Orthorhombic NaKAuAs from first principles

NaKAuAs was derived from RbKAuAs (Ama2) by replacing Rb by Na.

Our DFT code relaxed the cell in HSE06, with our DFT code's soft PAW datasets, plane waves to 420 eV, Gaussian smearing of 0.02 eV. A copy was also relaxed with r2SCAN (our DFT code), r2SCAN+SOC (our DFT code) and the hybrid HSEsol+SOC (our DFT code).

Computing times, on virtual CPUs of a shared AMD EPYC server
Method | k-points | One run
HSE06 (our DFT code) | 4×4×4 | 1.7 min on 2 CPUs
r2SCAN (our DFT code) | 4×4×4 | 59 s on 1 CPU
r2SCAN+SOC (our DFT code) | 4×4×4 | 64 s on 2 CPUs
SCAN+rVV10 (VASP) | 4×4×4 | not given
HSEsol+SOC (our DFT code) | 3×3×3 | 2.4 min on 6 CPUs
One run is the wall time to compute the 8-atom cell from scratch, at fixed geometry with those k-points, plus any analysis of its bands, orbitals and charges, which differs between methods. Semilocal runs correct the energies, forces and stresses of HSEsol+SOC (our DFT code) for a coarse k-mesh, and a single run's time leaves them out.

HSEsol is HSE06's screened hybrid on PBEsol in place of PBE.

Property | Method and value
Band gap (eV) | HSE06 gives 1.32, r2SCAN gives 1.08, r2SCAN+SOC gives 0.93, HSEsol+SOC gives 1.15
Formation energy (eV/atom) | HSE06 gives −0.520, r2SCAN gives −0.578, r2SCAN+SOC gives −0.575
Volume per atom (Å³) | HSE06 gives 26.93, r2SCAN gives 26.38, r2SCAN+SOC gives 26.28, HSEsol+SOC gives 25.69
Bulk modulus (GPa) | HSEsol+SOC gives 28
Harmonic-mean electron mass (m_e) | r2SCAN gives 0.341, r2SCAN+SOC gives 0.299, HSEsol+SOC gives 0.304
Harmonic-mean hole mass (m_e) | r2SCAN gives 0.74, r2SCAN+SOC gives 0.72, HSEsol+SOC gives 0.63
Shear modulus (GPa) | HSEsol+SOC gives 7

In HSE06 the gap is indirect.

At 0 K, HSE06 finds no imaginary vibration at the zone centre, though PBEsol in the program VASP finds almost no stiffness against one strain.

The crystal is orthorhombic (Ama2). Its primitive cell in fractional coordinates:
a, b, c = 6.148, 6.012, 6.012 Å; α, β, γ = 75.8°, 90°, 90°
K 0.25 0.4989 0.8067
K 0.75 0.8067 0.4989
As 0.25 0.0526 0.5845
As 0.75 0.5845 0.0526
Na 0.25 0.8571 0.1547
Na 0.75 0.1547 0.8571
Au 0 0.333 0.333
Au 0.5 0.333 0.333